Crystal record: Zr2Ti2Au (Cmmm)

Zr2Ti2Au was derived from Zr4Ag (I4/mmm) by making a 1 + 1 superlattice of Zr and Ti (110) planes ({100} on the underlying cubic axes), then replacing Ag by Au.

Structure relaxed by r2SCAN in a DFT program. Relaxed separately: the hybrid HSE06, PBEsol and the machine-learned potential PET-OMat-S.

Computing times, on virtual CPUs of a shared AMD EPYC server
Method | k-points | One run
r2SCAN | 8×8×8 | 3.3 min on 1 CPU
PBEsol | 8×8×8 | 1.7 min on 1 CPU
r2SCAN+SOC | 8×8×8 | 3.4 min on 4 CPUs
HSE06 | 8×8×8 | 85 s on 16 CPUs
PET-OMat-S | n/a | under 1 s on 1 CPU
One run is the wall time to compute the 10-atom cell from scratch, at fixed geometry with those k-points, plus any analysis of its bands, orbitals and charges, which differs between methods.

HSE06 tends to make a metal's bands too wide and its moments too large, so a GGA is often nearer to measurement. The density of states is a broadened average over interpolated bands, and can be 20% or more from the value at the Fermi level itself.

Orthorhombic, Cmmm (No. 65), with a = 4.373 Å, b = 20.694 Å, c = 4.319 Å
Ti 4i (0, 0.1956, 0), 4i (0, 0.4045, 0)
Zr 4j (0, 0.3014, 1/2), 4j (0, 0.0946, 1/2)
Au 2a (0, 0, 0), 2c (0, 1/2, 1/2)

Property | r2SCAN | HSE06 | PBEsol | PET-OMat-S
Formation energy (eV/atom) | −0.179 | −0.144 | −0.187 | −0.179
Volume per atom (Å³) | 19.54 | 19.61 | 18.83 | 19.64
Bulk modulus (GPa) | 112 | n/a | 119 | 102
Density of states at E_F (states/eV per atom) | 1.07 | 0.74 | 1.07 | n/a
Shear modulus (GPa) | 44 | n/a | 43 | 39
Debye temperature from elasticity (K) | 290 | n/a | 286 | 271
Highest phonon at Γ (cm⁻¹) | n/a | n/a | 247 | 226

It has no band gap in r2SCAN, and the states at the Fermi level are mainly Ti d and Zr d. It has none in HSE06 either.

At 0 K, PBEsol finds no imaginary vibration at the zone centre.